Relaxed structures: YCuAsP

Films of YCuAsP with (100) faces were cut to different thicknesses. Each has the bulk's composition, and bare surfaces. Indices refer to the conventional cell of the ordered crystal (P4/nmm). The in-plane lattice was held at the bulk's, and all atoms relaxed.

The (100) surface of YCuAsP (P4/nmm), 3.8 Å film, relaxed in PBEsol (GPAW):
8
Lattice="3.7799 0 0 0 9.6362 0 0 0 14.8906" pbc="T T F"
P 0 4.144 5.953
Cu 1.89 5.253 6.61
As 1.89 9.24 6.692
Y 1.89 2.419 6.843
Y 0 7.217 8.047
As 0 0.396 8.198
Cu 0 4.383 8.28
P 1.89 5.492 8.937

The (100) surface of YCuAsP (P4/nmm), 5.7 Å film, relaxed in PBEsol (GPAW):
12
Lattice="3.7799 0 0 0 9.6362 0 0 0 16.7812" pbc="T T F"
P 0 3.595 6.376
As 1.89 9.516 6.45
Y 0 7.29 6.589
Cu 1.89 4.738 6.738
Y 1.89 2.214 8.391
Cu 0 4.802 8.391
P 1.89 6.447 8.391
As 0 9.541 8.391
Cu 1.89 4.738 10.043
Y 0 7.29 10.192
As 1.89 9.516 10.331
P 0 3.595 10.405

The (100) surface of YCuAsP (P4/nmm), 7.6 Å film, relaxed in PBEsol (GPAW):
16
Lattice="3.7799 0 0 0 9.6362 0 0 0 18.6718" pbc="T T F"
P 0 3.857 6.329
As 1.89 9.525 6.489
Y 0 7.146 6.741
Cu 1.89 4.905 6.817
Y 1.89 2.343 8.126
As 0 9.565 8.203
Cu 0 4.85 8.508
P 1.89 6.464 8.589
P 0 3.172 10.083
Cu 1.89 4.786 10.163
As 1.89 0.071 10.469
Y 0 7.293 10.546
Y 1.89 2.491 11.931
Cu 0 4.731 11.855
As 0 0.112 12.182
P 1.89 5.779 12.343
